Crystal record: Ti3Mn3Sn2 (P-6m2)

The starting structure is that of Mn3Sn (P6_3/mmc), with half of the Mn replaced by Ti in one ordered arrangement.

Method
Structure relaxed by PBE in the program VASP. Relaxed separately: the machine-learned potential SevenNet-l3i5.

Computing times, on virtual CPUs of a shared server
Method | k-points | One run
PBE (VASP) | 8×8×9 | 2.7 min on 12 CPUs
SCAN (VASP) | 8×8×9 | 21 min on 8 CPUs
SevenNet-l3i5 | n/a | under 1 s on 1 CPU
One run is the wall time to compute the 8-atom cell from scratch, at fixed geometry with those k-points, plus any analysis of its bands, orbitals and charges, which differs between methods.

The formation energy's elemental references include antiferromagnetic fcc Mn. The spins were started parallel, and another order may lie lower. The k-mesh alone can make changes of about 3% in the density of states, so its trend here is hardly resolved.

Structure
The crystal is hexagonal (P-6m2). Its primitive cell in JSON:
{"lattice_angstrom": [[0.0, 5.0404, 2.9101], [0.0, -5.0404, 2.9101], [4.4958, 0.0, 0.0]], "species": ["Ti", "Ti", "Ti", "Mn", "Mn", "Mn", "Sn", "Sn"], "fractional": [[0.1575, 0.3149, 0.0], [0.6851, 0.8425, 0.0], [0.1575, 0.8425, 0.0], [0.8407, 0.6813, 0.5], [0.3187, 0.1593, 0.5], [0.8407, 0.1593, 0.5], [0.6667, 0.3333, 0.0], [0.3333, 0.6667, 0.5]]}

Properties
Property | Method and value
Formation energy (eV/atom) | SevenNet-l3i5 gives −0.166
Volume per atom (Å³) | SevenNet-l3i5 gives 16.06

Stability
At 0 K, SevenNet-l3i5 finds it unstable against strain.